Relaxed structures: CuGeSb2Te5

A uniaxial stress strained CuGeSb2Te5 along [1-100]. Positive strain is tensile. Indices refer to the conventional cell of the ordered crystal (P3m1). The atoms and the rest of the lattice relaxed, so that the only stress is the imposed one.

CuGeSb2Te5 (P3m1), -0.5% uniaxial strain along [1-100], relaxed in rev-vdW-DF2 (VASP):
{"group": "Cm", "cell": {"a": 7.222, "b": 4.206, "c": 16.694, "beta": 90.26}, "sites": [["Cu", "2a", 0.1684, 0.5, 0.8971], ["Ge", "2a", 0.334, 0, 0.0885], ["Sb", "2a", 0.0002, 0, 0.6942], ["Sb", "2a", 0.0014, 0, 0.3156], ["Te", "2a", 0.1631, 0.5, 0.1925], ["Te", "2a", 0.1675, 0.5, 0.5872], ["Te", "2a", 0.3339, 0, 0.4227], ["Te", "2a", 0.3383, 0, 0.8147], ["Te", "2a", 0.4932, 0.5, 0.9876]]}

CuGeSb2Te5 (P3m1), -1% uniaxial strain along [1-100], relaxed in rev-vdW-DF2 (VASP):
{"group": "Cm", "cell": {"a": 7.186, "b": 4.214, "c": 16.72, "beta": 90.15}, "sites": [["Cu", "2a", 0.1689, 0.5, 0.897], ["Ge", "2a", 0.3337, 0, 0.0885], ["Sb", "2a", 0.0006, 0, 0.6941], ["Sb", "2a", 0.0014, 0, 0.3155], ["Te", "2a", 0.1624, 0.5, 0.1926], ["Te", "2a", 0.1679, 0.5, 0.5872], ["Te", "2a", 0.3339, 0, 0.4227], ["Te", "2a", 0.3393, 0, 0.8147], ["Te", "2a", 0.4919, 0.5, 0.9876]]}

CuGeSb2Te5 (P3m1), -1.5% uniaxial strain along [1-100], relaxed in rev-vdW-DF2 (VASP):
{"group": "Cm", "cell": {"a": 7.149, "b": 4.222, "c": 16.746, "beta": 90.0}, "sites": [["Cu", "2a", 0.1693, 0.5, 0.103], ["Ge", "2a", 0.3333, 0, 0.9115], ["Sb", "2a", 0.001, 0, 0.3059], ["Sb", "2a", 0.0011, 0, 0.6845], ["Te", "2a", 0.1618, 0.5, 0.8074], ["Te", "2a", 0.1684, 0.5, 0.4129], ["Te", "2a", 0.3336, 0, 0.5773], ["Te", "2a", 0.3402, 0, 0.1853], ["Te", "2a", 0.4912, 0.5, 0.0123]]}

CuGeSb2Te5 (P3m1), -1.5% uniaxial strain along [1-100], other dimensions held, relaxed in rev-vdW-DF2 (VASP):
{"group": "Cm", "cell": {"a": 7.149, "b": 4.191, "c": 16.682, "beta": 90.0}, "sites": [["Cu", "2a", 0.1684, 0.5, 0.1027], ["Ge", "2a", 0.3333, 0, 0.9113], ["Sb", "2a", 0.0007, 0, 0.3064], ["Sb", "2a", 0.0008, 0, 0.684], ["Te", "2a", 0.1636, 0.5, 0.8073], ["Te", "2a", 0.1677, 0.5, 0.414], ["Te", "2a", 0.3336, 0, 0.5762], ["Te", "2a", 0.3376, 0, 0.1856], ["Te", "2a", 0.4942, 0.5, 0.0125]]}
